Relaxed structures: InGaN2

A uniaxial stress strained InGaN2 along [1-100]. Positive strain is tensile. Indices refer to the conventional cell of the ordered crystal (P3m1). The atoms and the rest of the lattice relaxed, so that the only stress is the imposed one.

InGaN2 (P3m1), -1.5% uniaxial strain along [1-100], relaxed in PBE (VASP):
{"group": "Cm", "cell": {"a": 5.798, "b": 3.417, "c": 5.577, "beta": 90.01}, "sites": [["Ga", "2a", 0.1666, 0.5, 0.9946], ["In", "2a", 0.0011, 0, 0.4966], ["N", "2a", 0.0015, 0, 0.1029], ["N", "2a", 0.1642, 0.5, 0.6459]]}

InGaN2 (P3m1), -3% uniaxial strain along [1-100], relaxed in PBE (VASP):
{"group": "Cm", "cell": {"a": 5.709, "b": 3.437, "c": 5.59, "beta": 90.02}, "sites": [["Ga", "2a", 0.1665, 0.5, 0.9942], ["In", "2a", 0.0022, 0, 0.4958], ["N", "2a", 0.0032, 0, 0.1033], ["N", "2a", 0.1614, 0.5, 0.6467]]}

InGaN2 (P3m1), -4.5% uniaxial strain along [1-100], relaxed in PBE (VASP):
{"group": "Cm", "cell": {"a": 5.621, "b": 3.459, "c": 5.601, "beta": 90.01}, "sites": [["Ga", "2a", 0.1662, 0.5, 0.9939], ["In", "2a", 0.0035, 0, 0.495], ["N", "2a", 0.0053, 0, 0.1037], ["N", "2a", 0.1583, 0.5, 0.6474]]}

InGaN2 (P3m1), -4.5% uniaxial strain along [1-100], relaxed in r2SCAN (VASP):
{"group": "Cm", "cell": {"a": 5.566, "b": 3.428, "c": 5.549, "beta": 90.02}, "sites": [["Ga", "2a", 0.1659, 0.5, 0.0061], ["In", "2a", 0.0038, 0, 0.5051], ["N", "2a", 0.0055, 0, 0.8965], ["N", "2a", 0.1581, 0.5, 0.3523]]}

InGaN2 (P3m1), -4.5% uniaxial strain along [1-100], relaxed in LDA (SIESTA):
{"group": "Cm", "cell": {"a": 5.524, "b": 3.404, "c": 5.515, "beta": 90.11}, "sites": [["Ga", "2a", 0.1658, 0.5, 0.0054], ["In", "2a", 0.0041, 0, 0.5061], ["N", "2a", 0.0057, 0, 0.8968], ["N", "2a", 0.1578, 0.5, 0.3517]]}

InGaN2 (P3m1), -4.5% uniaxial strain along [1-100], other dimensions held, relaxed in PBE (VASP):
{"group": "Cm", "cell": {"a": 5.621, "b": 3.398, "c": 5.562, "beta": 90.0}, "sites": [["Ga", "2a", 0.1661, 0.5, 0.0058], ["In", "2a", 0.0026, 0, 0.506], ["N", "2a", 0.004, 0, 0.8964], ["N", "2a", 0.1606, 0.5, 0.3519]]}
